Relaxed structures: CoNiAgCu

In CoNiAgCu, one Ag atom in 8 was replaced by Pd or Cd. All runs used one cell of 32 atoms, in which the atoms and the lattice relaxed.

Pd substituting for Ag in CoNiAgCu (Pmm2), 1 in 8, spin-polarized, relaxed in r2SCAN:
{"group": "Imm2", "cell": {"a": 8.7, "b": 10.467, "c": 8.89}, "sites": [["Ag", "2a", 0, 0, 0.5008], ["Ag", "2b", 0, 0.5, 0.0013], ["Ag", "2b", 0, 0.5, 0.5006], ["Ag", "4d", 0, 0.2498, 0.5016], ["Ag", "4d", 0, 0.2501, 0.0011], ["Co", "4c", 0.245, 0, 0.8283], ["Co", "4c", 0.2484, 0.5, 0.8254], ["Co", "8e", 0.2492, 0.249, 0.3249], ["Cu", "4d", 0, 0.124, 0.249], ["Cu", "4d", 0, 0.1246, 0.7516], ["Cu", "4d", 0, 0.3748, 0.7501], ["Cu", "4d", 0, 0.3751, 0.2509], ["Ni", "8e", 0.2471, 0.1235, 0.0879], ["Ni", "8e", 0.2497, 0.3753, 0.0907], ["Pd", "2a", 0, 0, 0.0004]]}

Pd substituting for Ag in CoNiAgCu (Pmm2), 1 in 8, spin-polarized, relaxed in PBEsol:
{"group": "Imm2", "cell": {"a": 8.551, "b": 10.304, "c": 8.894}, "sites": [["Ag", "2a", 0, 0, 0.4992], ["Ag", "2b", 0, 0.5, 0.4987], ["Ag", "2b", 0, 0.5, 0.9992], ["Ag", "4d", 0, 0.2498, 0.4993], ["Ag", "4d", 0, 0.25, 0.9991], ["Co", "4c", 0.2456, 0, 0.8294], ["Co", "4c", 0.2495, 0.5, 0.8267], ["Co", "8e", 0.2498, 0.2511, 0.8257], ["Cu", "4d", 0, 0.124, 0.2482], ["Cu", "4d", 0, 0.1248, 0.7507], ["Cu", "4d", 0, 0.375, 0.7491], ["Cu", "4d", 0, 0.3751, 0.25], ["Ni", "8e", 0.2477, 0.1237, 0.0902], ["Ni", "8e", 0.2498, 0.3753, 0.0924], ["Pd", "2a", 0, 0, 0.9981]]}

Cd substituting for Ag in CoNiAgCu (Pmm2), 1 in 8, spin-polarized, relaxed in r2SCAN:
{"group": "Imm2", "cell": {"a": 8.732, "b": 10.483, "c": 8.934}, "sites": [["Ag", "2a", 0, 0, 0.5015], ["Ag", "2b", 0, 0.5, 0.0012], ["Ag", "2b", 0, 0.5, 0.5014], ["Ag", "4d", 0, 0.2504, 0.5013], ["Ag", "4d", 0, 0.2507, 0.0013], ["Cd", "2a", 0, 0, 0.0025], ["Co", "4c", 0.2469, 0.5, 0.3236], ["Co", "4c", 0.2487, 0, 0.325], ["Co", "8e", 0.2489, 0.2499, 0.8252], ["Cu", "4d", 0, 0.1258, 0.7495], ["Cu", "4d", 0, 0.1264, 0.2524], ["Cu", "4d", 0, 0.375, 0.2505], ["Cu", "4d", 0, 0.3754, 0.7507], ["Ni", "8e", 0.2494, 0.3745, 0.5898], ["Ni", "8e", 0.2498, 0.125, 0.5896]]}

Cd substituting for Ag in CoNiAgCu (Pmm2), 1 in 8, spin-polarized, relaxed in PBEsol:
{"group": "Imm2", "cell": {"a": 8.575, "b": 10.324, "c": 8.93}, "sites": [["Ag", "2a", 0, 0, 0.4994], ["Ag", "2b", 0, 0.5, 0.4992], ["Ag", "2b", 0, 0.5, 0.9995], ["Ag", "4d", 0, 0.2504, 0.4994], ["Ag", "4d", 0, 0.2506, 0.9993], ["Cd", "2a", 0, 0, 0.9999], ["Co", "4c", 0.248, 0.5, 0.3237], ["Co", "4c", 0.2499, 0, 0.3262], ["Co", "8e", 0.25, 0.2492, 0.8263], ["Cu", "4d", 0, 0.1257, 0.7486], ["Cu", "4d", 0, 0.1261, 0.2515], ["Cu", "4d", 0, 0.375, 0.2497], ["Cu", "4d", 0, 0.3753, 0.75], ["Ni", "8e", 0.2495, 0.3742, 0.5925], ["Ni", "8e", 0.2498, 0.1251, 0.5908]]}
